SnCd3Zn4O8 (Cm)

This crystal was built from MgCd3Zn4O8 (Cm; itself made from MgZn7O8 by substitution) by replacing Mg by Sn.

Method
Structure relaxed by PBEsol in a DFT program. Also run on that structure: the hybrid HSE06 and r2SCAN.

Computing times, on virtual CPUs of a shared Intel Xeon (Granite Rapids) server
Method | k-points | One run
PBEsol | 6×6×7 | 2.5 min on 6 CPUs
r2SCAN | 6×6×7 | 7.4 min on 2 CPUs
HSE06 | 3×3×4 | 8.9 min on 2 CPUs
One run is the wall time to compute the 16-atom cell from scratch, at fixed geometry with those k-points, plus any analysis of its bands, orbitals and charges, which differs between methods.

The HSE06 k-mesh misses a band edge, which was reached by a step of 0.13 eV along the PBEsol bands. In PBEsol, the valence edge lies off the points of symmetry and was only roughly located, which at times puts the hole mass 10% or more off.

Properties
Property | PBEsol | HSE06 | r2SCAN
Band gap (eV) | 0.67 | 1.39 | 0.91
Formation energy (eV/atom) | −1.235 | n/a | n/a
Volume per atom (Å³) | 13.72 | n/a | n/a
Harmonic-mean electron mass (m_e) | 0.745 | n/a | 0.756
Harmonic-mean hole mass (m_e) | 0.99 | n/a | 1.04

In PBEsol the gap is indirect; the conduction edge is mainly O p and Cd s. The machine-learned potential MACE-MPA-0 has no result, as it relaxes the crystal to another structure.

Structure
The crystal is monoclinic, Cm (No. 8), with a = 12.226 Å, b = 6.747 Å, c = 5.323 Å, β = 91.8°. Its sites are O 2a (0.9781, 0, 0.189), 2a (0.3217, 0, 0.618), 2a (0.4883, 0, 0.076), 4b (0.2610, 0.247, 0.118), 4b (0.1004, 0.252, 0.569), 2a (0.8211, 0, 0.632); Sn 2a (0.9999, 0, 0.569); Zn 4b (0.2563, 0.251, 0.492), 2a (0.8300, 0, 0.013), 2a (0.3308, 0, 0.993); Cd 4b (0.0859, 0.237, 0.012), 2a (0.4896, 0, 0.497). Zn has 4 O at 1.96 to 2.03 Å; Cd has 4 O at 2.17 to 2.37 Å; Sn has 4 O at 2.04 to 2.22 Å.